Relaxed structures: InAlPAs

The amount of S in strained InAlPAs was varied, by putting it in place of one P atom in cells of 32 and 16 atoms. In each cell the atoms and the lattice normal to the strained plane relaxed.

InAlPAs (Pmm2), under -1.5% of biaxial strain in the (001) plane ({001} on the underlying tetragonal axes), relaxed in PBE (GPAW):
{"group": "Pmm2", "cell": {"a": 4.044, "b": 4.072, "c": 5.931}, "sites": [["Al", "1c", 0.5, 0, 0.2418], ["As", "1d", 0.5, 0.5, 0.4782], ["In", "1b", 0, 0.5, 0.759], ["P", "1a", 0, 0, 0.021]]}

S substituting for P in InAlPAs (Pmm2), under -1.5% of biaxial strain in the (001) plane ({001} on the underlying tetragonal axes), 12.5% S, relaxed in PBE (GPAW):
{"group": "Fmm2", "cell": {"a": 16.175, "b": 16.288, "c": 11.953}, "sites": [["Al", "8d", 0.1256, 0, 0.6198], ["Al", "8d", 0.1265, 0, 0.1243], ["Al", "16e", 0.1256, 0.2499, 0.1206], ["As", "16e", 0.1243, 0.1253, 0.2391], ["As", "16e", 0.1267, 0.1246, 0.7379], ["In", "8c", 0, 0.1249, 0.3808], ["In", "8c", 0, 0.1299, 0.8743], ["In", "16e", 0.2494, 0.1251, 0.38], ["P", "4a", 0, 0, 0.5112], ["P", "8b", 0.25, 0.25, 0.0104], ["P", "8c", 0, 0.2499, 0.0121], ["P", "8d", 0.2488, 0, 0.0103], ["S", "4a", 0, 0, 0.0142]]}

S substituting for P in InAlPAs (Pmm2), under -1.5% of biaxial strain in the (001) plane ({001} on the underlying tetragonal axes), 25% S, relaxed in PBE (GPAW):
16
Lattice="8.0877 0 0 0 -8.1438 0 4.0438 4.0719 -5.994" pbc="T T T"
P 8.088 -4.072 -5.858
P 4.044 0 -5.855
P 8.088 0 -5.867
S 4.044 -4.072 -5.812
Al 6.074 0 -4.563
Al 10.102 0 -4.563
Al 6.091 -4.072 -4.519
Al 10.084 -4.072 -4.519
As 6.041 -2.027 -3.138
As 10.135 -2.027 -3.138
As 6.041 2.027 -3.138
As 10.135 2.027 -3.138
In 8.088 -6.042 -1.494
In 8.088 -2.101 -1.494
In 4.044 -6.108 -1.42
In 4.044 -2.036 -1.42
